SrCaHf2O4F4 (Pm)

This crystal was derived from BaZrO2F2 (R3m; itself made from YOF by substitution) by replacing Zr by Hf, then replacing Ba by Ca, then replacing 50% of the Ca by Sr in an ordered pattern.

How was it computed?
PBE: plane-wave DFT (VASP), gave the structure
HSE06@PBE: hybrid DFT (GPAW), at the PBE geometry
SevenNet-l3i5: machine-learned potential, relaxed for itself

Computing times, on virtual CPUs of a shared server
Method | k-points | One run
PBE (VASP) | 7×5×4 | not given
HSE06@PBE (GPAW) | 4×3×3 | 5.9 min on 6 CPUs
SevenNet-l3i5 | n/a | 1.1 s on 1 CPU
One run is the wall time to compute the 12-atom cell from scratch, at fixed geometry with those k-points, plus any analysis of its bands, orbitals and charges, which differs between methods.

Where are the atoms?
The crystal is monoclinic, Pm (No. 6), with a = 6.496 Å, b = 3.744 Å, c = 6.789 Å, β = 108.7°. Its sites are O 1a (0.377, 0, 0.085), 1b (0.848, 1/2, 0.086), 1a (0.605, 0, 0.808), 1b (0.107, 1/2, 0.828); F 1b (0.376, 1/2, 0.648), 1a (0.888, 0, 0.650), 1b (0.652, 1/2, 0.427), 1a (0.131, 0, 0.424); Hf 1b (0.761, 1/2, 0.782), 1a (0.262, 0, 0.784); Sr 1b (0.247, 1/2, 0.241); Ca 1a (0.747, 0, 0.236).

What does the calculation predict?
Property | Method and value
Band gap (eV) | PBE gives 4.56, HSE06@PBE gives 6.39
Formation energy (eV/atom) | PBE gives −3.552, SevenNet-l3i5 gives −3.578
Volume per atom (Å³) | PBE gives 13.03, SevenNet-l3i5 gives 13.03
Bulk modulus (GPa) | SevenNet-l3i5 gives 121

In PBE the gap is nearly direct in this ordered cell; the valence edge is mainly O p; the conduction edge is mainly Hf d. mBJ in the program VASP has no result, as it failed a test of convergence.

What is known of its stability?
At 0 K, SevenNet-l3i5 finds it unstable, with imaginary vibration in a supercell of 24 atoms (down to 34i cm⁻¹).